Relaxed structures: MgHf2O5

Films of MgHf2O5 with (001) faces were cut to different thicknesses. Each has the bulk's composition, and bare surfaces. Indices refer to the conventional cell of the ordered crystal (Cmcm). The in-plane lattice was held at the bulk's, and all atoms relaxed.

The (001) surface of MgHf2O5 (Cmcm), 5.2 Å film, relaxed in r2SCAN (VASP):
8
Lattice="5.495 -0.0011 0 -1.411 3.6775 0 0 0 16.8004" pbc="T T F"
O 3.11 1.193 6.246
Hf 2.791 3.18 6.615
O 0.385 0.148 6.973
Mg 1.59 0.61 8.4
O 1.884 2.832 8.4
O 0.385 0.148 9.828
Hf 2.791 3.18 10.186
O 3.11 1.193 10.555

The (001) surface of MgHf2O5 (Cmcm), 10.4 Å film, relaxed in r2SCAN (VASP):
16
Lattice="5.495 -0.0011 0 -1.411 3.6775 0 0 0 21.9798" pbc="T T F"
O 2.964 1.137 6.34
Hf 2.7 3.145 6.651
O 0.295 0.113 7
Mg 1.649 0.633 8.27
O 1.829 2.811 8.409
O 0.468 0.179 9.819
O 2.946 1.13 10.307
Hf 2.765 3.17 10.313
Hf 1.319 0.506 11.667
O 1.138 2.546 11.673
O 3.616 3.497 12.161
O 2.255 0.865 13.571
Mg 2.435 3.044 13.71
O 3.789 3.563 14.98
Hf 1.384 0.531 15.328
O 1.12 2.539 15.64

The (001) surface of MgHf2O5 (Cmcm), 15.5 Å film, relaxed in r2SCAN (VASP):
24
Lattice="5.495 -0.0011 0 -1.411 3.6775 0 0 0 27.1591" pbc="T T F"
O 3.002 1.152 6.334
Hf 2.737 3.159 6.646
O 0.331 0.127 6.995
Mg 1.682 0.645 8.27
O 1.865 2.825 8.404
O 0.502 0.193 9.816
O 2.98 1.143 10.31
Hf 2.805 3.186 10.301
Hf 1.351 0.519 11.686
O 1.182 2.563 11.685
O 3.647 3.509 12.163
O 2.214 0.85 13.58
Mg 2.335 3.005 13.58
O 3.647 3.509 14.996
Hf 1.351 0.519 15.473
O 1.182 2.563 15.474
O 2.98 1.143 16.849
Hf 2.805 3.186 16.859
O 0.502 0.193 17.343
O 1.865 2.825 18.755
Mg 1.682 0.645 18.889
O 0.331 0.127 20.164
Hf 2.737 3.159 20.514
O 3.002 1.152 20.825
